Relaxed structures: YPb3

In YPb3, every Pb atom was replaced by Al, In or Sn. Each began in the structure of YPb3, and the atoms and the lattice relaxed within its symmetry.

YPb3 (Pm-3m), relaxed in LDA (VASP):
{"group": "Pm-3m", "cell": {"a": 4.759}, "sites": [["Pb", "3c", 0, 0.5, 0.5], ["Y", "1a", 0, 0, 0]]}

YAl3 (Pm-3m), relaxed in LDA (VASP):
{"group": "Pm-3m", "cell": {"a": 4.19}, "sites": [["Al", "3c", 0, 0.5, 0.5], ["Y", "1a", 0, 0, 0]]}

YIn3 (Pm-3m), relaxed in LDA (VASP):
{"group": "Pm-3m", "cell": {"a": 4.517}, "sites": [["In", "3c", 0, 0.5, 0.5], ["Y", "1a", 0, 0, 0]]}

YSn3 (Pm-3m), relaxed in LDA (VASP):
{"group": "Pm-3m", "cell": {"a": 4.603}, "sites": [["Sn", "3c", 0, 0.5, 0.5], ["Y", "1a", 0, 0, 0]]}

YSn3 (Pm-3m), held on the lattice of YPb3, relaxed in LDA (VASP):
{"group": "Pm-3m", "cell": {"a": 4.76}, "sites": [["Sn", "3c", 0, 0.5, 0.5], ["Y", "1a", 0, 0, 0]]}

YSn3 (Pm-3m), held on the lattice of YPb3, relaxed in PBEsol (GPAW):
{"group": "Pm-3m", "cell": {"a": 4.797}, "sites": [["Sn", "3c", 0, 0.5, 0.5], ["Y", "1a", 0, 0, 0]]}
